Relaxed structures: Sc2Cd

In Sc2Cd, a fraction x of the Cd atoms was replaced by Ag. Every composition used one cell of 12 atoms with 4 of these sites, and the atoms and the lattice relaxed.

Sc2Cd (Fmmm), relaxed in r2SCAN (VASP):
{"group": "Fmmm", "cell": {"a": 4.565, "b": 4.566, "c": 13.23}, "sites": [["Cd", "4a", 0, 0, 0], ["Sc", "8i", 0, 0, 0.3402]]}

Sc2Cd (Fmmm), relaxed in PBEsol (VASP):
{"group": "Fmmm", "cell": {"a": 4.527, "b": 4.528, "c": 12.936}, "sites": [["Cd", "4a", 0, 0, 0], ["Sc", "8i", 0, 0, 0.3391]]}

Sc8Cd3Ag (C2/m), relaxed in PBEsol (VASP):
{"group": "C2/m", "cell": {"a": 9.114, "b": 9.121, "c": 6.704, "beta": 109.82}, "sites": [["Ag", "2a", 0, 0, 0], ["Cd", "2b", 0, 0.5, 0], ["Cd", "4e", 0.25, 0.25, 0], ["Sc", "4i", 0.1687, 0, 0.6854], ["Sc", "4i", 0.1725, 0.5, 0.6812], ["Sc", "8j", 0.0797, 0.2479, 0.3188]]}

Sc4CdAg (Cmmm), relaxed in r2SCAN (VASP):
{"group": "Cmmm", "cell": {"a": 4.657, "b": 12.426, "c": 4.669}, "sites": [["Ag", "2a", 0, 0, 0], ["Cd", "2c", 0, 0.5, 0.5], ["Sc", "4i", 0, 0.3464, 0], ["Sc", "4j", 0, 0.1564, 0.5]]}

Sc4CdAg (started in Cmmm), relaxed in PBEsol (VASP):
{"group": "P2/m", "cell": {"a": 4.577, "b": 4.59, "c": 6.573, "beta": 110.37}, "sites": [["Ag", "1a", 0, 0, 0], ["Cd", "1e", 0.5, 0.5, 0], ["Sc", "2m", 0.3448, 0, 0.6896], ["Sc", "2n", 0.1584, 0.5, 0.3167]]}

Sc8CdAg3 (C2/m), relaxed in PBEsol (VASP):
{"group": "C2/m", "cell": {"a": 9.272, "b": 9.273, "c": 6.395, "beta": 111.23}, "sites": [["Ag", "2a", 0, 0, 0], ["Ag", "4e", 0.25, 0.25, 0], ["Cd", "2b", 0, 0.5, 0], ["Sc", "4i", 0.1704, 0, 0.6921], ["Sc", "4i", 0.1742, 0.5, 0.6874], ["Sc", "8j", 0.0766, 0.2471, 0.3063]]}

Sc2Ag (C2/m), relaxed in r2SCAN (VASP):
{"group": "C2/m", "cell": {"a": 4.707, "b": 4.705, "c": 6.407, "beta": 111.53}, "sites": [["Ag", "2a", 0, 0, 0], ["Sc", "4i", 0.1497, 0.5, 0.2996]]}

Sc2Ag (started in C2/m), relaxed in PBEsol (VASP):
{"group": "Fmmm", "cell": {"a": 4.649, "b": 4.651, "c": 11.699}, "sites": [["Ag", "4a", 0, 0, 0], ["Sc", "8i", 0, 0, 0.3479]]}
